Relaxed structures: ScAlN2

Films of ScAlN2 with (110) faces were cut to different thicknesses. Each has the bulk's composition, and bare surfaces. Indices refer to the conventional cell of the ordered crystal (P4/mmm). On the cubic axes of the simpler crystal in which Al and Sc aren't told apart, (110) is of the type {100}. The in-plane lattice was held at the bulk's, and all atoms relaxed.

The (110) surface of ScAlN2 (P4/mmm), 12.9 Å film, relaxed in PBEsol (GPAW):
24
Lattice="4.311 0 0 0 4.2922 0 0 0 23.7358" pbc="T T F"
Sc 2.156 0 6.448
N 2.156 2.146 6.472
N 0 0 6.673
Al 0 2.146 6.732
N 2.156 0 8.628
Al 0 0 8.681
N 0 2.146 8.714
Sc 2.156 2.146 8.652
N 0 0 10.812
Sc 2.156 0 10.786
Al 0 2.146 10.816
N 2.156 2.146 10.797
Al 0 0 12.92
N 2.156 0 12.939
N 0 2.146 12.924
Sc 2.156 2.146 12.95
N 0 0 15.022
Sc 2.156 0 15.084
Al 0 2.146 15.055
N 2.156 2.146 15.107
Al 0 0 17.004
N 0 2.146 17.063
N 2.156 0 17.264
Sc 2.156 2.146 17.288
